Relaxed structures: Sc4Ir7Si6

In Sc4Ir7Si6, one Sc atom in 8 was replaced by Ti or Hf. All runs used one cell of 34 atoms, in which the atoms and the lattice relaxed.

Ti substituting for Sc in Sc4Ir7Si6 (Im-3m), 1 in 8, relaxed in r2SCAN:
{"group": "R-3m", "cell": {"a": 11.316, "c": 13.877}, "sites": [["Ir", "6c", 0, 0, 0.2507], ["Ir", "18f", 0, 0.2509, 0], ["Ir", "18g", 0, 0.2465, 0.5], ["Sc", "3a", 0, 0, 0], ["Sc", "9d", 0, 0.5, 0.5], ["Sc", "9e", 0, 0.5, 0], ["Si", "18h", 0.105, 0.2101, 0.6439], ["Si", "18h", 0.1067, 0.2134, 0.1438], ["Ti", "3b", 0, 0, 0.5]]}

Ti substituting for Sc in Sc4Ir7Si6 (Im-3m), 1 in 8, relaxed in PBEsol:
{"group": "R-3m", "cell": {"a": 11.259, "c": 13.806}, "sites": [["Ir", "6c", 0, 0, 0.2504], ["Ir", "18f", 0, 0.2509, 0], ["Ir", "18g", 0, 0.2466, 0.5], ["Sc", "3a", 0, 0, 0], ["Sc", "9d", 0, 0.5, 0.5], ["Sc", "9e", 0, 0.5, 0], ["Si", "18h", 0.1043, 0.2087, 0.6446], ["Si", "18h", 0.1059, 0.2118, 0.1446], ["Ti", "3b", 0, 0, 0.5]]}
